Relaxed structures: LiO

A uniaxial stress strained LiO along [11-20]. Positive strain is tensile. The atoms and the rest of the lattice relaxed, so that the only stress is the imposed one.

LiO (P63/mmc), relaxed in WC (SIESTA):
{"group": "P6_3/mmc", "cell": {"a": 3.144, "c": 7.59}, "sites": [["Li", "2a", 0, 0, 0], ["Li", "2c", "1/3", "2/3", 0.25], ["O", "4f", "1/3", "2/3", 0.6483]]}

LiO (P63/mmc), -0.5% uniaxial strain along [11-20], relaxed in r2SCAN (VASP):
{"group": "Cmcm", "cell": {"a": 3.089, "b": 5.389, "c": 7.583}, "sites": [["Li", "4a", 0, 0, 0], ["Li", "4c", 0, 0.3316, 0.25], ["O", "8f", 0, 0.3354, 0.6486]]}

LiO (P63/mmc), -0.5% uniaxial strain along [11-20], relaxed in WC (SIESTA):
{"group": "Cmcm", "cell": {"a": 3.128, "b": 5.455, "c": 7.592}, "sites": [["Li", "4a", 0, 0, 0], ["Li", "4c", 0, 0.3331, 0.25], ["O", "8f", 0, 0.3342, 0.6483]]}

LiO (P63/mmc), -1% uniaxial strain along [11-20], relaxed in r2SCAN (VASP):
{"group": "Cmcm", "cell": {"a": 3.074, "b": 5.396, "c": 7.585}, "sites": [["Li", "4a", 0, 0, 0], ["Li", "4c", 0, 0.3308, 0.25], ["O", "8f", 0, 0.3365, 0.6487]]}

LiO (P63/mmc), -1% uniaxial strain along [11-20], relaxed in PBEsol (VASP):
{"group": "Cmcm", "cell": {"a": 3.094, "b": 5.432, "c": 7.563}, "sites": [["Li", "4a", 0, 0, 0], ["Li", "4c", 0, 0.3332, 0.25], ["O", "8f", 0, 0.3347, 0.6488]]}

LiO (P63/mmc), -1% uniaxial strain along [11-20], relaxed in WC (SIESTA):
{"group": "Cmcm", "cell": {"a": 3.112, "b": 5.465, "c": 7.596}, "sites": [["Li", "4a", 0, 0, 0], ["Li", "4c", 0, 0.3323, 0.25], ["O", "8f", 0, 0.3355, 0.6484]]}

LiO (P63/mmc), -1.5% uniaxial strain along [11-20], relaxed in r2SCAN (VASP):
{"group": "Cmcm", "cell": {"a": 3.058, "b": 5.401, "c": 7.591}, "sites": [["Li", "4a", 0, 0, 0], ["Li", "4c", 0, 0.3358, 0.25], ["O", "8f", 0, 0.3331, 0.6487]]}

LiO (P63/mmc), -1.5% uniaxial strain along [11-20], relaxed in PBEsol (VASP):
{"group": "Cmcm", "cell": {"a": 3.078, "b": 5.441, "c": 7.566}, "sites": [["Li", "4a", 0, 0, 0], ["Li", "4c", 0, 0.3331, 0.25], ["O", "8f", 0, 0.3354, 0.6488]]}

LiO (P63/mmc), -1.5% uniaxial strain along [11-20], relaxed in WC (SIESTA):
{"group": "Cmcm", "cell": {"a": 3.097, "b": 5.473, "c": 7.598}, "sites": [["Li", "4a", 0, 0, 0], ["Li", "4c", 0, 0.3333, 0.25], ["O", "8f", 0, 0.3353, 0.6484]]}

LiO (P63/mmc), -1.5% uniaxial strain along [11-20], other dimensions held, relaxed in r2SCAN (VASP):
{"group": "Cmcm", "cell": {"a": 3.058, "b": 5.378, "c": 7.58}, "sites": [["Li", "4a", 0, 0, 0], ["Li", "4c", 0, 0.331, 0.25], ["O", "8f", 0, 0.3366, 0.6486]]}

LiO (P63/mmc), -1.5% uniaxial strain along [11-20], other dimensions held, relaxed in PBEsol (VASP):
{"group": "Cmcm", "cell": {"a": 3.078, "b": 5.413, "c": 7.558}, "sites": [["Li", "4a", 0, 0, 0], ["Li", "4c", 0, 0.3333, 0.25], ["O", "8f", 0, 0.3348, 0.6487]]}

LiO (P63/mmc), -1.5% uniaxial strain along [11-20], other dimensions held, relaxed in WC (SIESTA):
{"group": "Cmcm", "cell": {"a": 3.097, "b": 5.445, "c": 7.591}, "sites": [["Li", "4a", 0, 0, 0], ["Li", "4c", 0, 0.3322, 0.25], ["O", "8f", 0, 0.3356, 0.6483]]}
